OsRuFe2P8 (C2/m)

OsRuFe2P8 was built from RuFeP4 (P2/m) by replacing 50% of the Ru by Os in an ordered pattern.

Structure relaxed by HSE06 in our DFT code. Relaxed separately: r2SCAN (our DFT code) and PBEsol+U (VASP; U = 4.3 eV on Fe d).

Computing times, on virtual CPUs of a shared AMD EPYC server
Method | k-points | One run
HSE06 (our DFT code) | 5×5×5 | 1.8 min on 2 CPUs
r2SCAN (our DFT code) | 5×5×5 | 80 s on 1 CPU
PBEsol+U (VASP) | 5×5×5 | not given
mTASK (VASP) | 5×5×5 | not given
mBJ (VASP) | 5×5×5 | not given
M05 (VASP) | 3×3×3 | not given
RPA@r2SCAN (VASP) | n/a | not given
One run is the wall time to compute the 12-atom cell from scratch, at fixed geometry with those k-points, plus any analysis of its bands, orbitals and charges, which differs between methods. The RPA's time for a cell covers about twenty starts of its program, on the primitive cell and several k-meshes, which count as one run.

The properties listed below are for a state with no moment on Fe. Spin-orbit coupling is left out of the properties listed below, though the crystal holds Os. The formation energy's elemental references include orthorhombic P.

The crystal is monoclinic (C2/m). Its primitive cell in POSCAR format:
OsRuFe2P8
1.0
0 -5.6049 0
4.9908 -2.8025 -0.0078
-0.013 2.8025 5.7608
P Fe Os Ru
8 2 1 1
Direct
0.2392 0.1579 0.6346
0.7375 0.1579 0.6346
0.7625 0.8421 0.3654
0.2608 0.8421 0.3654
0.648 0.3253 0.1214
0.1486 0.3244 0.1217
0.852 0.6747 0.8786
0.3514 0.6756 0.8783
0 0 0
0.5 0 0
0.75 0.5 0.5
0.25 0.5 0.5

Property | HSE06 | r2SCAN | PBEsol+U
Band gap (eV) | 1.25 | 0.59 | 0.58
Formation energy (eV/atom) | −0.508 | −0.518 | n/a
Volume per atom (Å³) | 13.43 | 13.70 | 13.39
Harmonic-mean electron mass (m_e) | n/a | 1.325 | 0.883
Harmonic-mean hole mass (m_e) | n/a | n/a | 0.34

M05 typically makes a semiconductor's gap 0.8 eV too wide. The hybrid M05 in the program VASP disagrees on the band gap, giving 1.89 eV. PBEsol in our DFT code disagrees on the formation energy, giving −0.650 eV/atom.

At 0 K, HSE06 finds no imaginary vibration at the zone centre, though the machine-learned potential SevenNet-0 finds it unstable, with imaginary vibration at the zone centre (down to 141i cm⁻¹). The RPA's numerical error is about 5 meV per atom in a crystal with a clear gap and 15 in one without, or at times three times that, so it doesn't resolve smaller differences. Its formation energies count from magnetic elements whose own energies can be 0.1 to 0.2 eV per atom off. In RPA@r2SCAN (VASP), at the HSE06 geometry, this crystal's formation energy from the elements is −0.528 eV/atom, and its energy of mixing from RuFeP4 and OsFeP4 in the P2/m structure is −1.9 meV/atom.